Relaxed structures: Cs3FeBr5

In Cs3FeBr5, one Br atom in 20 (next to 1 Fe) was replaced by Cl, Se or Te. All runs used one cell of 36 atoms, in which the atoms and the lattice relaxed.

Cs3FeBr5 (I4/mcm), spin-polarized, relaxed in HSE06:
{"group": "I4/mcm", "cell": {"a": 9.844, "c": 15.361}, "sites": [["Br", "4c", 0, 0, 0], ["Br", "16l", 0.1423, 0.3577, 0.3439], ["Cs", "4a", 0, 0, 0.25], ["Cs", "8h", 0.1629, 0.3371, 0], ["Fe", "4b", 0, 0.5, 0.25]]}

Cs3FeBr5 (I4/mcm), spin-polarized, relaxed in r2SCAN+rVV10:
{"group": "I4/mcm", "cell": {"a": 9.514, "c": 14.98}, "sites": [["Br", "4c", 0, 0, 0], ["Br", "16l", 0.1477, 0.3523, 0.3428], ["Cs", "4a", 0, 0, 0.25], ["Cs", "8h", 0.156, 0.344, 0], ["Fe", "4b", 0, 0.5, 0.25]]}

Cl substituting for Br (next to 1 Fe) in Cs3FeBr5 (I4/mcm), 1 in 20, spin-polarized, relaxed in HSE06:
36
Lattice="-0.0137 9.8299 -0.0141 9.8299 -0.0137 -0.0141 0.0222 0.0222 -15.3258" pbc="T T T"
Br 0.026 0.041 -15.324
Cs 3.329 1.631 -15.317
Cs 8.264 3.342 -15.312
Br 4.949 4.934 -15.338
Cs 6.539 8.237 -15.332
Br 6.317 1.395 -12.951
Br 1.45 3.611 -12.919
Br 8.519 6.358 -12.933
Br 3.482 8.403 -12.899
Cs 0.017 0.017 -11.507
Cs 4.925 4.925 -11.521
Fe 4.909 9.831 -11.515
Fe 0.063 4.985 -11.407
Br 3.522 1.408 -10.066
Br 8.434 3.512 -10.104
Br 6.316 8.43 -10.08
Cl 1.341 6.263 -10.002
Cs 3.271 8.193 -7.755
Cs 6.512 1.59 -7.683
Cs 1.605 3.325 -7.68
Br 4.915 4.911 -7.703
Cs 8.234 6.513 -7.694
Br 9.819 9.823 -7.717
Br 3.51 1.386 -5.292
Br 8.431 3.509 -5.305
Br 1.403 6.325 -5.284
Br 6.294 8.418 -5.306
Fe 4.905 9.827 -3.86
Cs 0.006 0.011 -3.835
Fe 0 4.921 -3.845
Cs 4.919 4.914 -3.849
Br 6.322 1.4 -2.408
Br 1.401 3.516 -2.409
Br 8.424 6.309 -2.423
Br 3.513 8.435 -2.4
Cs 1.593 6.514 -0.021

Cl substituting for Br (next to 1 Fe) in Cs3FeBr5 (I4/mcm), 1 in 20, spin-polarized, relaxed in PBEsol:
36
Lattice="-0.0146 9.5151 -0.0125 9.5151 -0.0146 -0.0125 0.0197 0.0197 -14.8909" pbc="T T T"
Br 0.021 0.032 -14.885
Cs 3.253 1.539 -14.884
Cs 8.021 3.256 -14.88
Br 4.782 4.771 -14.898
Cs 6.29 8.003 -14.896
Br 6.135 1.37 -12.581
Br 8.214 6.172 -12.558
Br 3.366 8.131 -12.559
Br 1.422 3.464 -12.545
Cs 0.02 0.017 -11.165
Cs 4.767 4.77 -11.177
Fe 4.752 9.517 -11.185
Fe 0.061 4.826 -11.116
Br 3.393 1.377 -9.777
Br 8.16 3.395 -9.805
Br 6.127 8.144 -9.789
Cl 1.295 6.06 -9.699
Br 9.517 -0.003 -7.474
Cs 6.279 1.514 -7.471
Cs 1.52 3.256 -7.465
Br 4.762 4.752 -7.474
Cs 8.006 6.271 -7.478
Cs 3.189 7.954 -7.54
Br 3.385 1.349 -5.158
Br 8.146 3.381 -5.154
Br 6.099 8.135 -5.17
Br 1.371 6.136 -5.127
Fe 4.746 9.511 -3.756
Cs 9.517 -0.007 -3.744
Fe -0.003 4.762 -3.73
Cs 4.758 4.752 -3.744
Br 6.128 1.363 -2.332
Br 1.364 3.385 -2.326
Br 8.136 6.114 -2.339
Br 3.386 8.151 -2.33
Cs 1.515 6.28 -0.03

Cl substituting for Br (next to 1 Fe) in Cs3FeBr5 (I4/mcm), 1 in 20, spin-polarized, relaxed in r2SCAN:
36
Lattice="-0.0127 9.6954 -0.0108 9.6954 -0.0127 -0.0108 0.0171 0.0171 -15.1102" pbc="T T T"
Cs 3.313 1.562 -15.091
Cs 8.176 3.322 -15.099
Cs 6.403 8.155 -15.101
Br 6.259 1.405 -12.736
Br 1.43 3.534 -12.736
Br 8.375 6.271 -12.747
Br 3.411 8.265 -12.69
Cs 4.85 4.858 -11.354
Cs 0.004 9.704 -11.354
Fe 4.843 9.697 -11.345
Fe 0.057 4.912 -11.233
Br 8.298 3.444 -9.962
Br 6.257 8.291 -9.952
Br 3.449 1.416 -9.941
Cl 1.349 6.203 -9.887
Br 9.698 -0.003 -7.59
Cs 6.389 1.535 -7.566
Cs 1.548 3.32 -7.566
Br 4.851 4.844 -7.59
Cs 8.162 6.39 -7.577
Cs 3.261 8.115 -7.64
Br 3.437 1.386 -5.203
Br 8.302 3.448 -5.218
Br 1.399 6.253 -5.196
Br 6.228 8.278 -5.214
Cs 9.698 -0.007 -3.8
Cs 4.847 4.844 -3.8
Fe -0.001 4.853 -3.767
Fe 4.837 9.691 -3.806
Br 6.251 1.397 -2.383
Br 1.409 3.435 -2.396
Br 8.277 6.251 -2.407
Br 3.442 8.296 -2.379
Br 0.001 0.011 -0.002
Br 4.853 4.842 -0.013
Cs 1.538 6.392 -0.021

Cl substituting for Br (next to 1 Fe) in Cs3FeBr5 (I4/mcm), 1 in 20, spin-polarized, relaxed in r2SCAN+rVV10:
36
Lattice="-0.0116 9.4986 -0.0082 9.4986 -0.0116 -0.0082 0.0129 0.0129 -14.945" pbc="T T T"
Cs 3.273 1.49 -14.923
Cs 8.035 3.28 -14.937
Cs 6.234 8.017 -14.931
Br 6.16 1.405 -12.596
Br 1.42 3.417 -12.593
Br 8.161 6.164 -12.602
Br 3.313 8.068 -12.55
Cs 4.748 4.762 -11.222
Cs 0.007 9.503 -11.222
Fe 4.745 9.5 -11.217
Fe 0.055 4.81 -11.114
Br 3.35 1.418 -9.831
Br 8.102 3.347 -9.844
Cl 1.354 6.11 -9.789
Br 6.161 8.094 -9.84
Cs 3.225 7.98 -7.558
Br 9.501 0.001 -7.503
Cs 6.228 1.473 -7.482
Cs 1.487 3.289 -7.486
Br 4.756 4.746 -7.503
Cs 8.032 6.231 -7.494
Br 3.335 1.383 -5.152
Br 8.102 3.347 -5.152
Br 6.127 8.079 -5.161
Br 1.401 6.156 -5.134
Cs 9.495 -0.008 -3.751
Cs 4.747 4.74 -3.751
Fe 4.737 9.492 -3.765
Fe -0.001 4.754 -3.722
Br 6.151 1.395 -2.355
Br 1.41 3.335 -2.363
Br 8.079 6.153 -2.371
Br 3.343 8.098 -2.349
Br 9.497 -0.005 -0.012
Br 4.751 4.742 -0.012
Cs 1.475 6.231 -0.019

Se substituting for Br (next to 1 Fe) in Cs3FeBr5 (I4/mcm), 1 in 20, spin-polarized, relaxed in HSE06:
36
Lattice="0.0099 9.8467 0.0023 9.8467 0.0099 0.0023 -0.0038 -0.0038 -15.3414" pbc="T T T"
Br 4.918 4.928 -15.317
Br 0.01 9.836 -15.317
Br 3.541 8.459 -12.967
Br 6.334 1.416 -12.932
Br 1.332 3.551 -12.933
Br 8.479 6.261 -12.931
Fe 4.924 0.006 -11.517
Cs 4.804 4.952 -11.474
Cs 0.034 9.722 -11.474
Fe 0.078 4.996 -11.423
Br 3.512 1.402 -10.082
Br 8.478 3.56 -10.106
Se 1.36 6.278 -10.117
Br 6.331 8.44 -10.08
Br 9.835 0.037 -7.663
Cs 6.526 1.607 -7.678
Cs 1.62 3.344 -7.684
Br 4.956 4.916 -7.663
Cs 8.273 6.548 -7.681
Cs 3.297 8.215 -7.715
Br 3.513 1.405 -5.279
Br 8.451 3.532 -5.27
Br 6.333 8.441 -5.277
Br 1.421 6.339 -5.243
Fe 4.922 0.003 -3.857
Cs 0.006 0.007 -3.834
Fe 0.005 4.923 -3.839
Cs 4.935 4.934 -3.832
Br 6.318 1.4 -2.396
Br 1.396 3.523 -2.378
Br 8.451 6.324 -2.376
Br 3.545 8.464 -2.376
Cs 3.324 1.613 0.002
Cs 8.228 3.309 -0.007
Cs 1.622 6.541 -0.017
Cs 6.541 8.253 0.005

Se substituting for Br (next to 1 Fe) in Cs3FeBr5 (I4/mcm), 1 in 20, spin-polarized, relaxed in PBEsol:
36
Lattice="0.0081 9.5324 0.0038 9.5324 0.0081 0.0038 -0.0061 -0.0061 -14.9086" pbc="T T T"
Cs 3.235 1.533 -14.896
Cs 7.996 3.234 -14.887
Cs 1.521 6.283 -14.875
Cs 6.304 8.005 -14.892
Br 6.13 1.368 -12.584
Br 1.324 3.385 -12.581
Br 8.155 6.094 -12.577
Br 3.418 8.18 -12.606
Fe 4.763 0.001 -11.187
Cs 4.649 4.793 -11.15
Cs 0.031 9.411 -11.15
Fe 0.062 4.824 -11.107
Br 3.394 1.364 -9.786
Br 8.16 3.397 -9.813
Se 1.365 6.127 -9.838
Br 6.134 8.164 -9.782
Cs 6.293 1.53 -7.457
Cs 1.533 3.284 -7.491
Cs 8.054 6.303 -7.487
Cs 3.212 7.974 -7.499
Br 9.523 0.041 -7.422
Br 4.803 4.761 -7.422
Br 3.391 1.362 -5.134
Br 8.174 3.412 -5.118
Br 1.383 6.145 -5.093
Br 6.132 8.161 -5.13
Cs 0.005 0.005 -3.734
Fe 0.005 4.767 -3.716
Cs 4.775 4.775 -3.73
Fe 4.769 9.531 -3.729
Br 6.131 1.369 -2.331
Br 1.368 3.397 -2.312
Br 8.167 6.138 -2.308
Br 3.411 8.173 -2.306
Br 4.765 4.776 -0.002
Br 0.013 9.527 -0.002

Se substituting for Br (next to 1 Fe) in Cs3FeBr5 (I4/mcm), 1 in 20, spin-polarized, relaxed in r2SCAN:
36
Lattice="0.0074 9.7099 0.0029 9.7099 0.0074 0.0029 -0.0046 -0.0046 -15.158" pbc="T T T"
Br 4.849 4.858 -15.133
Br 0.007 9.7 -15.133
Br 1.325 3.464 -12.783
Br 8.322 6.184 -12.78
Br 3.465 8.316 -12.783
Br 6.275 1.424 -12.747
Fe 4.856 0.005 -11.38
Fe 0.066 4.917 -11.299
Cs 4.771 4.872 -11.346
Cs 0.02 9.622 -11.346
Br 3.439 1.41 -9.984
Br 8.339 3.488 -9.967
Se 1.36 6.211 -10.008
Br 6.268 8.298 -9.981
Br 9.7 0.038 -7.557
Cs 6.398 1.547 -7.593
Cs 1.566 3.33 -7.583
Br 4.889 4.848 -7.557
Cs 8.189 6.425 -7.581
Cs 3.284 8.136 -7.635
Br 3.435 1.405 -5.201
Br 8.305 3.453 -5.183
Br 1.428 6.279 -5.163
Br 6.264 8.294 -5.198
Cs 0.004 0.003 -3.768
Fe 0.005 4.857 -3.813
Cs 4.862 4.862 -3.766
Fe 4.855 9.707 -3.83
Br 6.238 1.387 -2.375
Br 1.396 3.461 -2.364
Br 8.32 6.255 -2.362
Br 3.478 8.329 -2.351
Cs 3.312 1.557 0.002
Cs 8.144 3.293 -0.031
Cs 1.564 6.415 -0.016
Cs 6.415 8.171 0.005

Se substituting for Br (next to 1 Fe) in Cs3FeBr5 (I4/mcm), 1 in 20, spin-polarized, relaxed in r2SCAN+rVV10:
36
Lattice="0.0047 9.5086 0.0025 9.5086 0.0047 0.0025 -0.004 -0.004 -14.9933" pbc="T T T"
Cs 3.272 1.488 -14.985
Br 4.748 4.757 -14.972
Cs 6.245 8.028 -14.983
Br 0.005 9.5 -14.972
Br 6.172 1.42 -12.611
Br 1.323 3.359 -12.648
Br 8.116 6.08 -12.645
Br 3.361 8.113 -12.645
Fe 4.754 0.002 -11.247
Fe 0.064 4.816 -11.178
Cs 4.69 4.764 -11.228
Cs 0.012 9.442 -11.228
Br 3.334 1.414 -9.879
Br 8.139 3.387 -9.851
Se 1.362 6.113 -9.9
Br 6.17 8.091 -9.876
Br 9.5 0.036 -7.476
Cs 6.233 1.481 -7.513
Cs 1.502 3.294 -7.491
Br 4.788 4.748 -7.476
Cs 8.05 6.258 -7.488
Cs 3.249 8.001 -7.546
Br 3.335 1.401 -5.147
Br 8.1 3.348 -5.127
Br 1.424 6.176 -5.11
Br 6.158 8.092 -5.144
Fe 0.003 4.755 -3.767
Fe 4.751 9.503 -3.784
Cs 0.001 0.003 -3.731
Cs 4.76 4.757 -3.728
Br 6.141 1.389 -2.353
Br 1.4 3.356 -2.344
Br 8.112 6.156 -2.341
Br 3.373 8.125 -2.324
Cs 8.004 3.253 -0.036
Cs 1.495 6.247 -0.012

Te substituting for Br (next to 1 Fe) in Cs3FeBr5 (I4/mcm), 1 in 20, spin-polarized, relaxed in HSE06:
36
Lattice="0.0248 9.8941 0.0284 9.8941 0.0248 0.0284 -0.0447 -0.0447 -15.3721" pbc="T T T"
Br 4.885 4.906 -15.339
Cs 1.593 6.527 -15.293
Br 9.865 9.844 -15.31
Br 1.189 3.413 -13.006
Br 8.373 6.148 -12.977
Br 3.603 8.538 -13.015
Br 6.351 1.416 -12.933
Fe 4.933 -0.002 -11.512
Cs 9.811 0.032 -11.495
Fe -0.02 4.914 -11.52
Cs 4.967 4.877 -11.495
Te 1.442 6.377 -10.239
Br 3.527 1.409 -10.09
Br 6.368 8.486 -10.061
Br 8.495 3.561 -10.031
Br -0.022 0.018 -7.646
Cs 6.556 1.621 -7.623
Cs 1.629 3.32 -7.65
Br 4.977 4.937 -7.617
Cs 8.28 6.589 -7.621
Cs 3.365 8.3 -7.602
Br 3.533 1.405 -5.253
Br 1.412 6.347 -5.254
Br 8.494 3.559 -5.219
Br 6.365 8.492 -5.224
Fe 0.009 4.943 -3.821
Cs 4.938 4.957 -3.806
Cs 0.022 9.873 -3.806
Fe 4.949 9.883 -3.789
Br 6.328 1.393 -2.383
Br 1.41 3.548 -2.37
Br 3.544 8.479 -2.358
Br 8.507 6.369 -2.341
Cs 3.334 1.623 0.005
Cs 8.247 3.313 -0.043
Cs 6.582 8.294 0.033

Te substituting for Br (next to 1 Fe) in Cs3FeBr5 (I4/mcm), 1 in 20, spin-polarized, relaxed in PBEsol:
36
Lattice="0.0259 9.5809 0.0265 9.5809 0.0259 0.0265 -0.0417 -0.0417 -14.9327" pbc="T T T"
Cs 1.506 6.284 -14.788
Br 6.155 1.377 -12.606
Br 1.194 3.258 -12.646
Br 8.062 5.998 -12.619
Br 3.479 8.256 -12.618
Fe 4.789 0.012 -11.195
Cs 9.499 0.029 -11.169
Cs 4.806 4.721 -11.169
Fe 9.531 4.754 -11.175
Te 1.426 6.203 -9.951
Br 3.432 1.38 -9.784
Br 6.183 8.236 -9.757
Br 8.169 3.391 -9.741
Cs 1.539 3.252 -7.457
Br 9.559 0.037 -7.391
Cs 6.319 1.542 -7.384
Br 4.815 4.781 -7.391
Cs 8.055 6.342 -7.431
Cs 3.285 8.062 -7.412
Br 3.388 1.359 -5.094
Br 8.226 3.448 -5.055
Br 1.386 6.164 -5.122
Br 6.162 8.192 -5.068
Fe 0.027 4.805 -3.707
Cs 4.777 4.813 -3.7
Cs 0.036 9.555 -3.7
Fe 4.78 9.558 -3.677
Br 6.138 1.361 -2.33
Br 1.403 3.452 -2.299
Br 8.256 6.207 -2.273
Br 3.419 8.196 -2.262
Cs 3.257 1.553 0.002
Cs 8.028 3.251 -0.047
Br 4.784 4.803 0.011
Cs 6.356 8.061 0.029
Br 0.025 9.562 0.011

Te substituting for Br (next to 1 Fe) in Cs3FeBr5 (I4/mcm), 1 in 20, spin-polarized, relaxed in r2SCAN:
36
Lattice="0.0232 9.7563 0.0222 9.7563 0.0232 0.0222 -0.035 -0.035 -15.1894" pbc="T T T"
Cs 1.545 6.412 -15.114
Br 1.221 3.362 -12.853
Br 3.538 8.404 -12.855
Br 6.273 1.407 -12.792
Br 8.252 6.111 -12.831
Fe 4.866 -0.001 -11.361
Cs 9.682 0.04 -11.386
Cs 4.907 4.815 -11.386
Fe 9.733 4.867 -11.364
Te 1.44 6.307 -10.098
Br 3.451 1.417 -9.996
Br 6.307 8.341 -9.973
Br 8.353 3.487 -9.919
Br 9.735 0.035 -7.538
Cs 6.429 1.563 -7.535
Cs 1.571 3.298 -7.542
Br 4.902 4.869 -7.538
Cs 8.188 6.461 -7.52
Cs 3.361 8.228 -7.505
Br 3.463 1.407 -5.169
Br 1.422 6.289 -5.178
Br 8.352 3.485 -5.138
Br 6.297 8.353 -5.147
Fe 0.014 4.881 -3.794
Cs 4.874 4.891 -3.759
Cs 0.024 9.74 -3.759
Fe 4.877 9.744 -3.739
Br 6.271 1.404 -2.39
Br 1.415 3.494 -2.355
Br 3.469 8.336 -2.354
Br 8.384 6.305 -2.333
Cs 8.169 3.302 -0.058
Cs 3.326 1.573 -0.004
Br 4.872 4.888 0.019
Cs 6.462 8.216 0.018
Br 9.778 9.761 0.041

Te substituting for Br (next to 1 Fe) in Cs3FeBr5 (I4/mcm), 1 in 20, spin-polarized, relaxed in r2SCAN+rVV10:
36
Lattice="0.0197 9.5486 0.0164 9.5486 0.0197 0.0164 -0.0256 -0.0256 -15.036" pbc="T T T"
Cs 1.486 6.251 -14.975
Br 6.17 1.406 -12.668
Br 1.254 3.286 -12.723
Br 8.07 6.039 -12.707
Br 3.428 8.193 -12.728
Cs 9.483 0.035 -11.288
Cs 4.799 4.719 -11.288
Fe 9.536 4.772 -11.253
Fe 4.763 -0.001 -11.247
Te 1.441 6.206 -9.97
Br 3.345 1.415 -9.896
Br 6.199 8.129 -9.88
Br 8.148 3.383 -9.834
Br 9.531 0.024 -7.475
Cs 6.262 1.497 -7.477
Cs 1.501 3.254 -7.464
Br 4.788 4.766 -7.475
Cs 8.038 6.285 -7.448
Cs 3.329 8.093 -7.427
Br 3.369 1.417 -5.112
Br 8.141 3.377 -5.096
Br 1.419 6.184 -5.136
Br 6.201 8.153 -5.096
Fe 0.014 4.778 -3.759
Cs 0 -0.005 -3.75
Cs 4.779 4.785 -3.733
Fe 4.774 9.539 -3.703
Br 6.171 1.407 -2.362
Br 1.416 3.388 -2.339
Br 8.173 6.2 -2.323
Br 3.365 8.13 -2.334
Cs 8.031 3.266 -0.055
Cs 3.288 1.509 -0.008
Br 4.772 4.787 0.01
Cs 6.294 8.072 0.008
Br 0.022 9.537 0.01
